Relaxed structures: Ni2ZnGa

A uniaxial stress strained Ni2ZnGa along [001]. Positive strain is tensile. The atoms and the rest of the lattice relaxed, so that the only stress is the imposed one.

Ni2ZnGa (Pmm2), -0.75% uniaxial strain along [001], relaxed in PBE (VASP):
{"group": "Pmm2", "cell": {"a": 2.81, "b": 6.07, "c": 8.636}, "sites": [["Ga", "1c", 0.5, 0, 0.494], ["Ga", "1d", 0.5, 0.5, 0.1633], ["Ga", "1d", 0.5, 0.5, 0.5076], ["Ni", "2g", 0, 0.2411, 0.6622], ["Ni", "2g", 0, 0.2551, 0.0018], ["Ni", "2g", 0, 0.2609, 0.336], ["Zn", "1c", 0.5, 0, 0.1666], ["Zn", "1c", 0.5, 0, 0.8387], ["Zn", "1d", 0.5, 0.5, 0.8297]]}

Ni2ZnGa (Pmm2), +0.75% uniaxial strain along [001], relaxed in PBE (VASP):
{"group": "Pmm2", "cell": {"a": 2.88, "b": 5.834, "c": 8.766}, "sites": [["Ga", "1c", 0.5, 0, 0.4962], ["Ga", "1d", 0.5, 0.5, 0.1644], ["Ga", "1d", 0.5, 0.5, 0.5053], ["Ni", "2g", 0, 0.2442, 0.662], ["Ni", "2g", 0, 0.255, 0.0021], ["Ni", "2g", 0, 0.2575, 0.3359], ["Zn", "1c", 0.5, 0, 0.1661], ["Zn", "1c", 0.5, 0, 0.8374], ["Zn", "1d", 0.5, 0.5, 0.8305]]}

Ni2ZnGa (Pmm2), +1.5% uniaxial strain along [001], relaxed in PBE (VASP):
{"group": "Pmm2", "cell": {"a": 2.88, "b": 5.792, "c": 8.831}, "sites": [["Ga", "1c", 0.5, 0, 0.4963], ["Ga", "1d", 0.5, 0.5, 0.1646], ["Ga", "1d", 0.5, 0.5, 0.505], ["Ni", "2g", 0, 0.2446, 0.6619], ["Ni", "2g", 0, 0.2549, 0.0022], ["Ni", "2g", 0, 0.2572, 0.336], ["Zn", "1c", 0.5, 0, 0.1662], ["Zn", "1c", 0.5, 0, 0.8371], ["Zn", "1d", 0.5, 0.5, 0.8307]]}

Ni2ZnGa (Pmm2), +1.5% uniaxial strain along [001], other dimensions held, relaxed in PBE (VASP):
{"group": "Pmm2", "cell": {"a": 2.833, "b": 5.975, "c": 8.831}, "sites": [["Ga", "1c", 0.5, 0, 0.4946], ["Ga", "1d", 0.5, 0.5, 0.1641], ["Ga", "1d", 0.5, 0.5, 0.5068], ["Ni", "2g", 0, 0.2418, 0.6617], ["Ni", "2g", 0, 0.2557, 0.0022], ["Ni", "2g", 0, 0.2598, 0.3362], ["Zn", "1c", 0.5, 0, 0.1663], ["Zn", "1c", 0.5, 0, 0.8384], ["Zn", "1d", 0.5, 0.5, 0.8297]]}
